Computed properties of SnHfSiO6 (P2)

SnHfSiO6 was derived from GeSi2O6 (C222; itself made from SiO2 by substitution) by replacing Ge by Sn, then replacing 50% of the Si by Hf in an ordered pattern.

We optimised the atoms and lattice with plane-wave PBEsol in our DFT code, keeping the symmetry. We then ran the hybrid PBE0@PBE (GPAW) and rSCAN (VASP) on the result. For comparison we relaxed it with the machine-learned potential MACE-MPA-0+D3(BJ).

Computing times, on virtual CPUs of a shared Intel Xeon (Granite Rapids) server
Method | k-points | One run
PBEsol (our DFT code) | 6×6×5 | 3.1 min on 1 CPU
rSCAN (VASP) | 6×6×5 | not given
PBE0@PBE (GPAW) | 3×3×3 | not given
MACE-MPA-0+D3(BJ) | n/a | under 1 s on 1 CPU
One run is the wall time to compute the 9-atom cell from scratch, at fixed geometry with those k-points, plus any analysis of its bands, orbitals and charges, which differs between methods.

A machine-learned potential finds that this structure, once disturbed, distorts and gains at least 19 meV per atom.

The crystal is monoclinic, P2 (No. 3), with a = 5.597 Å, b = 6.310 Å, c = 5.710 Å, β = 116.9°. Its sites are O 2e (0.196, 0.337, 0.804), 2e (0.449, 0.979, 0.249), 2e (0.234, 0.685, 0.413); Hf 1c (1/2, 0.157, 0); Si 1d (1/2, 0.830, 1/2); Sn 1b (0, 0.513, 1/2). Hf has 4 O at 1.93 Å; Si has 4 O at 1.63 Å; Sn has 4 O at 1.93 Å.

Property | Method and value
Band gap (eV) | PBEsol gives 3.48, PBE0@PBE gives 6.03, rSCAN gives 4.05
Formation energy (eV/atom) | PBEsol gives −2.440, MACE-MPA-0+D3(BJ) gives −2.589
Volume per atom (Å³) | PBEsol gives 19.99, MACE-MPA-0+D3(BJ) gives 19.92
Harmonic-mean electron mass (m_e) | PBEsol gives 0.818

In PBEsol the gap is direct; the valence edge is mainly O p. Local-orbital PBEsol in the program GPAW disagrees on the harmonic-mean electron mass, giving 1.163 m_e.

At 0 K, PBEsol finds it unstable, with imaginary vibration at the zone centre (down to 69i cm⁻¹).